Zr8C3N5 (C2/m)

This crystal was derived from Zr8C3N5 (Cm; itself made from ZrN by substitution) by rearranging the C and N atoms into a pattern of space group C2/m.

PBEsol: plane-wave DFT, gave the structure
PET-OMat-S: machine-learned potential, relaxed for itself

Computing times, on virtual CPUs of a shared Intel Xeon (Granite Rapids) server
Method | k-points | One run
PBEsol | 10×10×3 | 1.8 min on 2 CPUs
r2SCAN+rVV10 | 10×10×3 | 2.6 min on 2 CPUs
PET-OMat-S | n/a | under 1 s on 1 CPU
One run is the wall time to compute the 16-atom cell from scratch, at fixed geometry with those k-points, plus any analysis of its bands, orbitals and charges, which differs between methods.

The density of states is a broadened average over interpolated bands, and can be 20% or more from the value at the Fermi level itself. The formation energy's elemental references include diamond-cubic C. The k-mesh alone can make changes of about 3% in the density of states, so its trend here is hardly resolved.

{"space_group": "C2/m (No. 12)", "abc_angstrom": [10.789, 3.253, 11.258], "angles": [90, 100.16, 90], "sites": [["C", "4i", 0.2492, 0, 0.1257], ["C", "2d", 0, 0.5, 0.5], ["N", "4i", 0.2494, 0, 0.6255], ["N", "2b", 0, 0.5, 0], ["N", "4i", 0.0001, 0, 0.7486], ["Zr", "4i", 0.8739, 0, 0.0631], ["Zr", "4i", 0.6254, 0, 0.187], ["Zr", "4i", 0.3749, 0, 0.3124], ["Zr", "4i", 0.124, 0, 0.4384]]}

Formation energy (eV/atom): PBEsol gives −1.600, PET-OMat-S gives −1.525
Volume per atom (Å³): PBEsol gives 12.15, PET-OMat-S gives 12.49
Bulk modulus (GPa): PET-OMat-S gives 232
Density of states within 0.4 eV of E_F (states/eV per atom): PBEsol gives 0.27
Highest phonon at Γ (cm⁻¹): PBEsol gives 615, PET-OMat-S gives 598

It has no band gap in PBEsol, and the states at the Fermi level are mainly Zr d.

At 0 K, PBEsol finds no imaginary vibration at the zone centre.